Relaxed structures: ZnAl2Se4

Films of ZnAl2Se4 with (101) faces were cut to different thicknesses. Each has the bulk's composition, and bare surfaces. Indices refer to the conventional cell of the ordered crystal (I-42m). The in-plane lattice was held at the bulk's, and all atoms relaxed.

ZnAl2Se4 (I-42m), relaxed in HSE06 (VASP):
{"group": "I-42m", "cell": {"a": 5.443, "c": 11.371}, "sites": [["Al", "4d", 0, 0.5, 0.25], ["Se", "8i", 0.2361, 0.2361, 0.3767], ["Zn", "2a", 0, 0, 0]]}

The (101) surface of ZnAl2Se4 (I-42m), 4.9 Å film, relaxed in HSE06 (VASP):
7
Lattice="5.4428 0 0 -2.7214 6.3027 0 0 0 16.7765" pbc="T T F"
Se 1.672 2.537 6.649
Se 4.371 0.101 7.704
Al 2.199 0.746 8.307
Zn -0.156 2.395 8.388
Al 2.199 4.044 8.469
Se -1.071 4.689 9.073
Se 1.672 2.253 10.128

The (101) surface of ZnAl2Se4 (I-42m), 4.9 Å film, relaxed in PBEsol (VASP):
7
Lattice="5.4148 0 0 -2.7074 6.2114 0 0 0 16.7765" pbc="T T F"
Se 1.648 2.519 6.63
Se 4.37 0.111 7.654
Al 2.178 0.732 8.289
Zn -0.147 2.36 8.388
Al 2.178 3.989 8.488
Se -1.045 4.61 9.122
Se 1.648 2.201 10.147

The (101) surface of ZnAl2Se4 (I-42m), 4.9 Å film, relaxed in r2SCAN (VASP):
7
Lattice="5.4481 0 0 -2.724 6.2755 0 0 0 16.7765" pbc="T T F"
Se 1.667 2.531 6.64
Se 4.375 0.11 7.702
Al 2.2 0.742 8.309
Zn -0.14 2.385 8.388
Al 2.2 4.028 8.468
Se -1.073 4.659 9.074
Se 1.667 2.238 10.137

The (101) surface of ZnAl2Se4 (I-42m), 9.7 Å film, relaxed in HSE06 (VASP):
14
Lattice="5.4428 0 0 -2.7214 6.3027 0 0 0 21.65" pbc="T T F"
Se 1.54 2.993 6.356
Se 3.996 0.46 7.629
Al 2.381 4.668 7.61
Zn 0.122 2.334 8.174
Se -1.288 4.245 9.079
Al 0.002 6.204 9.609
Se 1.412 1.768 10.262
Se 1.412 5.417 11.388
Al 0.002 0.981 12.041
Se 4.155 2.94 12.571
Zn 0.122 4.851 13.476
Se 1.274 0.422 14.021
Al 2.381 2.517 14.04
Se 1.54 4.192 15.294

The (101) surface of ZnAl2Se4 (I-42m), 9.7 Å film, relaxed in PBEsol (VASP):
14
Lattice="5.4148 0 0 -2.7074 6.2114 0 0 0 21.65" pbc="T T F"
Se 1.525 2.877 6.383
Se 3.963 0.471 7.603
Al 2.354 4.567 7.647
Zn 0.123 2.284 8.218
Se -1.29 4.14 9.14
Al 0.013 6.115 9.606
Se 1.434 1.792 10.28
Se 1.434 5.289 11.37
Al 0.013 0.966 12.044
Se 4.125 2.941 12.51
Zn 0.123 4.797 13.432
Se 1.255 0.399 14.047
Al 2.354 2.514 14.003
Se 1.525 4.205 15.267

The (101) surface of ZnAl2Se4 (I-42m), 9.7 Å film, relaxed in r2SCAN (VASP):
14
Lattice="5.4481 0 0 -2.724 6.2755 0 0 0 21.65" pbc="T T F"
Se 1.519 2.954 6.357
Se 4.01 0.452 7.628
Al 2.386 4.626 7.6
Zn 0.126 2.309 8.186
Se -1.289 4.208 9.074
Al 0.005 6.167 9.604
Se 1.415 1.761 10.258
Se 1.415 5.393 11.392
Al 0.005 0.987 12.046
Se 4.159 2.946 12.576
Zn 0.126 4.846 13.464
Se 1.286 0.427 14.022
Al 2.386 2.528 14.05
Se 1.519 4.2 15.293

The (101) surface of ZnAl2Se4 (I-42m), 14.6 Å film, relaxed in HSE06 (VASP):
21
Lattice="5.4428 0 0 -2.7214 6.3027 0 0 0 26.5235" pbc="T T F"
Se 1.544 3.001 6.333
Se 3.989 0.463 7.609
Al 2.377 4.672 7.6
Zn 0.119 2.336 8.144
Se -1.284 4.25 9.064
Al -0.003 6.215 9.593
Se 1.404 1.787 10.228
Se 1.445 5.438 11.355
Al 0.006 1.052 12.034
Se 4.009 2.904 12.572
Zn 0.003 4.79 13.262
Se 1.287 0.374 13.951
Al 2.727 2.225 14.49
Se 1.445 4.142 15.168
Se 4.125 1.49 16.296
Al -0.003 3.365 16.93
Se -1.284 5.33 17.459
Zn 2.841 0.941 18.38
Se 1.267 2.814 18.914
Al 2.377 4.909 18.924
Se 4.265 0.276 20.19

The (101) surface of ZnAl2Se4 (I-42m), 14.6 Å film, relaxed in PBEsol (VASP):
21
Lattice="5.4148 0 0 -2.7074 6.2114 0 0 0 26.5235" pbc="T T F"
Se 1.529 2.862 6.371
Se 3.952 0.445 7.607
Al 2.347 4.542 7.657
Zn 0.118 2.26 8.195
Se -1.286 4.118 9.143
Al 0.004 6.1 9.614
Se 1.425 1.792 10.254
Se 1.465 5.294 11.365
Al 0.011 1.027 12.044
Se 3.968 2.888 12.535
Zn 0.009 4.721 13.262
Se 1.261 0.342 13.989
Al 2.719 2.203 14.479
Se 1.465 4.148 15.158
Se 4.132 1.438 16.27
Al 0.004 3.342 16.909
Se -1.286 5.324 17.381
Zn 2.825 0.971 18.329
Se 1.245 2.786 18.917
Al 2.347 4.899 18.867
Se 4.236 0.368 20.152

The (101) surface of ZnAl2Se4 (I-42m), 14.6 Å film, relaxed in r2SCAN (VASP):
21
Lattice="5.4481 0 0 -2.724 6.2755 0 0 0 26.5235" pbc="T T F"
Se 1.523 2.957 6.333
Se 4.001 0.447 7.609
Al 2.383 4.624 7.589
Zn 0.117 2.306 8.151
Se -1.286 4.206 9.059
Al 0 6.171 9.591
Se 1.406 1.771 10.222
Se 1.445 5.4 11.363
Al 0.01 1.041 12.034
Se 4.019 2.897 12.571
Zn 0.004 4.769 13.262
Se 1.294 0.366 13.953
Al 2.734 2.222 14.49
Se 1.445 4.139 15.161
Se 4.13 1.493 16.301
Al 0 3.368 16.933
Se -1.286 5.333 17.465
Zn 2.842 0.958 18.372
Se 1.277 2.816 18.915
Al 2.383 4.915 18.934
Se 4.247 0.307 20.19
